Relaxed structures: Ge5SiN8

In Ge5SiN8, one Ge atom in 10 (site 2 of 5) was replaced by Al, Sb or Bi. All runs used one cell of 28 atoms, in which the atoms and the lattice relaxed.

Al substituting for Ge (site 2 of 5) in Ge5SiN8 (Pm), 1 in 10, spin-polarized, relaxed in PBEsol (VASP):
28
Lattice="0 -6.0922 0 8.0089 0 0.0117 -3.9943 3.0461 6.9185" pbc="T T T"
N 2.523 -4.569 0.201
N 2.519 -1.523 0.209
Ge 2.526 -3.033 1.204
Ge 2.526 -0.013 1.204
Ge 5.74 -3.048 1.651
Ge 5.74 0.002 1.651
N 6.677 -4.569 2.096
N 6.669 -1.523 2.103
N 4.015 -3.058 2.317
N 4.015 0.012 2.317
N 1.041 -3.045 2.351
N 1.041 -0.001 2.351
Si 0.26 -4.569 2.832
Si 0.256 -1.523 2.821
Ge 3.781 -3.041 4.148
Ge 3.781 -0.005 4.148
N 0.026 1.523 4.544
N 0.001 -1.523 4.554
N 2.87 -1.523 4.611
N 2.921 1.523 4.65
N -2.545 -3.042 4.785
N -2.545 -0.004 4.785
Ge -1.715 -1.523 5.276
Al -1.676 1.523 5.286
Ge 1.418 -1.523 5.731
Ge 1.426 1.523 5.714
N 1.456 -3.048 6.742
N 1.456 0.002 6.742

Sb substituting for Ge (site 2 of 5) in Ge5SiN8 (Pm), 1 in 10, relaxed in PBEsol (VASP):
28
Lattice="0 -6.198 0 8.069 0 0.0642 -3.9789 3.099 6.8553" pbc="T T T"
N 2.719 -1.55 0.204
N 2.765 -4.649 0.259
Ge 2.663 -3.083 1.227
Ge 2.663 -0.016 1.227
Ge 5.839 -3.1 1.656
Ge 5.839 0.001 1.656
N 6.759 -1.55 2.113
N 6.772 -4.649 2.158
N 1.088 -3.087 2.256
N 4.134 -3.089 2.347
N 1.088 -0.012 2.256
N 4.134 -0.01 2.347
Si 0.363 -4.649 2.73
Si 0.301 -1.55 2.775
Ge 3.735 -3.051 4.124
Ge 3.735 -0.048 4.124
N 2.711 -1.55 4.418
N -0.066 -1.55 4.504
N 0.204 1.55 4.455
N 2.974 1.55 4.587
N -2.854 -2.93 5.137
N -2.854 -0.169 5.137
Sb -1.757 1.55 5.06
Ge -1.724 -1.55 5.341
Ge 1.369 -1.55 5.688
Ge 1.527 1.55 5.708
N 1.568 -3.089 6.688
N 1.568 -0.01 6.688

Bi substituting for Ge (site 2 of 5) in Ge5SiN8 (Pm), 1 in 10, spin-polarized, relaxed in PBEsol (VASP):
28
Lattice="0 -6.2103 0 8.1162 0 0.0679 -3.9996 3.1051 6.8805" pbc="T T T"
N 2.776 -4.658 0.255
N 2.803 -1.553 0.274
Ge 2.683 -3.093 1.245
Ge 2.683 -0.012 1.245
Ge 5.865 -3.108 1.671
Ge 5.865 0.003 1.671
N 6.789 -1.553 2.126
N 6.794 -4.658 2.225
N 1.081 -3.091 2.235
N 1.081 -0.014 2.235
N 4.157 -3.118 2.365
N 4.157 0.012 2.365
Si 0.379 -4.658 2.726
Si 0.298 -1.553 2.776
Ge 3.735 -3.045 4.135
Ge 3.735 -0.061 4.135
N 2.677 -1.553 4.398
N 0.317 1.553 4.442
N -0.082 -1.553 4.517
N 3.035 1.553 4.641
N -2.918 -2.887 5.14
N -2.918 -0.219 5.14
Bi -1.744 1.553 5.07
Ge -1.745 -1.553 5.358
Ge 1.361 -1.553 5.706
Ge 1.575 1.553 5.743
N 1.596 -3.086 6.719
N 1.596 -0.019 6.719
